Relaxed structures: LaFe2Ge

In LaFe2Ge, every Ge atom was replaced by Ga, Sn or Pb. Each began in the structure of LaFe2Ge, and the atoms and the lattice relaxed within its symmetry.

LaFe2Ge (P63/mmc), spin-polarized, relaxed in PBEsol (VASP):
{"group": "P6_3/mmc", "cell": {"a": 4.126, "c": 9.979}, "sites": [["Fe", "4f", "1/3", "2/3", 0.5221], ["Ge", "2a", 0, 0, 0], ["La", "2c", "1/3", "2/3", 0.25]]}

LaFe2Ge (P63/mmc), spin-polarized, relaxed in LDA (our DFT code):
{"group": "P6_3/mmc", "cell": {"a": 4.081, "c": 9.85}, "sites": [["Fe", "4f", "1/3", "2/3", 0.5207], ["Ge", "2a", 0, 0, 0], ["La", "2c", "1/3", "2/3", 0.25]]}

LaFe2Ga (P63/mmc), spin-polarized, relaxed in PBEsol (VASP) (doubtful):
{"group": "P6_3/mmc", "cell": {"a": 4.178, "c": 9.737}, "sites": [["Fe", "4f", "1/3", "2/3", 0.5191], ["Ga", "2a", 0, 0, 0], ["La", "2c", "1/3", "2/3", 0.25]]}

LaFe2Ga (P63/mmc), spin-polarized, relaxed in LDA (our DFT code) (doubtful):
{"group": "P6_3/mmc", "cell": {"a": 4.109, "c": 9.716}, "sites": [["Fe", "4f", "1/3", "2/3", 0.5147], ["Ga", "2a", 0, 0, 0], ["La", "2c", "1/3", "2/3", 0.25]]}

LaFe2Sn (P63/mmc), spin-polarized, relaxed in LDA (our DFT code):
{"group": "P6_3/mmc", "cell": {"a": 4.372, "c": 9.596}, "sites": [["Fe", "4f", "1/3", "2/3", 0.5179], ["La", "2c", "1/3", "2/3", 0.25], ["Sn", "2a", 0, 0, 0]]}

LaFe2Sn (P63/mmc), spin-polarized, relaxed in r2SCAN (our DFT code) (doubtful):
{"group": "P6_3/mmc", "cell": {"a": 4.505, "c": 10.087}, "sites": [["Fe", "4f", "1/3", "2/3", 0.5261], ["La", "2c", "1/3", "2/3", 0.25], ["Sn", "2a", 0, 0, 0]]}

LaFe2Pb (P63/mmc), spin-polarized, relaxed in LDA (our DFT code) (doubtful: the result may have an error that comes from the set-up or the analysis):
{"group": "P6_3/mmc", "cell": {"a": 4.463, "c": 9.497}, "sites": [["Fe", "4f", "1/3", "2/3", 0.5169], ["La", "2c", "1/3", "2/3", 0.25], ["Pb", "2a", 0, 0, 0]]}

LaFe2Pb (P63/mmc), spin-polarized, relaxed in r2SCAN (our DFT code) (doubtful):
{"group": "P6_3/mmc", "cell": {"a": 4.594, "c": 10.026}, "sites": [["Fe", "4f", "1/3", "2/3", 0.5266], ["La", "2c", "1/3", "2/3", 0.25], ["Pb", "2a", 0, 0, 0]]}

LaFe2Sn (P63/mmc), held on the lattice of LaFe2Ge, spin-polarized, relaxed in PBEsol (VASP):
{"group": "P6_3/mmc", "cell": {"a": 4.126, "c": 9.979}, "sites": [["Fe", "4f", "1/3", "2/3", 0.5283], ["La", "2c", "1/3", "2/3", 0.25], ["Sn", "2a", 0, 0, 0]]}

LaFe2Sn (P63/mmc), held on the lattice of LaFe2Ge, spin-polarized, relaxed in LDA (our DFT code) (doubtful: the result may have an error that comes from the set-up or the analysis):
{"group": "P6_3/mmc", "cell": {"a": 4.081, "c": 9.85}, "sites": [["Fe", "4f", "1/3", "2/3", 0.5252], ["La", "2c", "1/3", "2/3", 0.25], ["Sn", "2a", 0, 0, 0]]}

LaFe2Sn (P63/mmc), held on the lattice of LaFe2Ge, spin-polarized, relaxed in r2SCAN (our DFT code) (doubtful):
{"group": "P6_3/mmc", "cell": {"a": 4.25, "c": 10.092}, "sites": [["Fe", "4f", "1/3", "2/3", 0.5368], ["La", "2c", "1/3", "2/3", 0.25], ["Sn", "2a", 0, 0, 0]]}
